Crystal record: MnCoRuSn (Pmmm)

MnCoRuSn was built from MnCo2Sn (P4/mmm) by replacing 50% of the Co by Ru in an ordered pattern.

Our DFT code relaxed the cell in PBEsol, with our DFT code's soft PAW datasets, plane waves to 420 eV, Gaussian smearing of 0.1 eV. A copy was also relaxed with the hybrid HSE06 (our DFT code), the machine-learned potential MACE-MPA-0 and r2SCAN (our DFT code).

Computing times, on virtual CPUs of a shared AMD EPYC server
Method | k-points | One run
PBEsol (our DFT code) | 12×9×9 | 56 s on 1 CPU
OFR2 (VASP) | 12×9×9 | not given
r2SCAN (our DFT code) | 12×9×9 | 50 s on 1 CPU
HSE06 (our DFT code) | 10×7×7 | 39 s on 6 CPUs
RPA@PBEsol (VASP) | n/a | not given
MACE-MPA-0 | n/a | under 1 s on 1 CPU
PBEsol+DMFT (w2dynamics) | 16×12×12 | not given
One run is the wall time to compute the 4-atom cell from scratch, at fixed geometry with those k-points, plus any analysis of its bands, orbitals and charges, which differs between methods. The RPA's time for a cell covers about twenty starts of its program, on the primitive cell and several k-meshes, which count as one run. DMFT's k-points and times are for primitive cells, which can have fewer atoms, and one run covers its bands and all the iterations of its loop.

The formation energy's elemental references include antiferromagnetic fcc Mn. HSE06 tends to make a metal's bands too wide and its moments too large, so a GGA is often nearer to measurement. The density of states is a broadened average over interpolated bands, and can be 20% or more from the value at the Fermi level itself. The spins were started parallel, and another order may lie lower.

The crystal is orthorhombic (Pmmm). Its primitive cell in POSCAR format:
MnCoRuSn
1.0
0 0 3.1337
4.18 0 0
0 4.2392 0
Mn Co Ru Sn
1 1 1 1
Direct
0 0 0
0.5 0 0.5
0.5 0.5 0
0 0.5 0.5

Property | PBEsol | HSE06 | MACE-MPA-0 | r2SCAN
Formation energy (eV/atom) | 0.006 | n/a | −0.034 | −0.089
Spin moment per atom (μB) | 1.01 | 1.32 | n/a | 1.15
Volume per atom (Å³) | 13.88 | n/a | 14.51 | 14.43
Bulk modulus (GPa) | 201 | n/a | 190 | 162
Density of states at E_F (states/eV per atom) | 0.58 | 0.41 | n/a | 0.57
Shear modulus (GPa) | 90 | n/a | 85 | 87
Debye temperature from elasticity (K) | 416 | n/a | 408 | 410
Highest phonon at Γ (cm⁻¹) | 279 | n/a | 249 | 269

It has no band gap in PBEsol, and the states at the Fermi level are mainly Co d, Ru d and Mn d. It has none in HSE06 either. Local-orbital PBEsol in the program CP2K disagrees on the formation energy, giving 0.152 eV/atom. The hybrid HISS in our DFT code has no result, as its electronic state failed the program's own checks. Dynamical mean-field theory (PBEsol+DMFT in w2dynamics; U = 7.3 eV and J = 0.88 eV on Co d; U = 6 eV and J = 0.76 eV on Mn d; U = 4.7 eV and J = 0.62 eV on Ru d) describes the paramagnet at 600 K. Such results depend on U and J. The paramagnet is a bad metal, in which d electrons of Mn scatter too strongly to form quasiparticles, so it has no mass enhancement. It has unscreened d moments of up to 3.6 μB.

At 0 K, PBEsol finds no imaginary vibration at the zone centre. The RPA's numerical error is about 5 meV per atom in a crystal with a clear gap and 15 in one without (40 in a magnetic metal), or at times three times that, so it doesn't resolve smaller differences. Its formation energies count from magnetic elements whose own energies can be 0.1 to 0.2 eV per atom off. In RPA@PBEsol (VASP), at the PBEsol geometry and so with some strain energy, this crystal's formation energy from the elements is −0.096 eV/atom.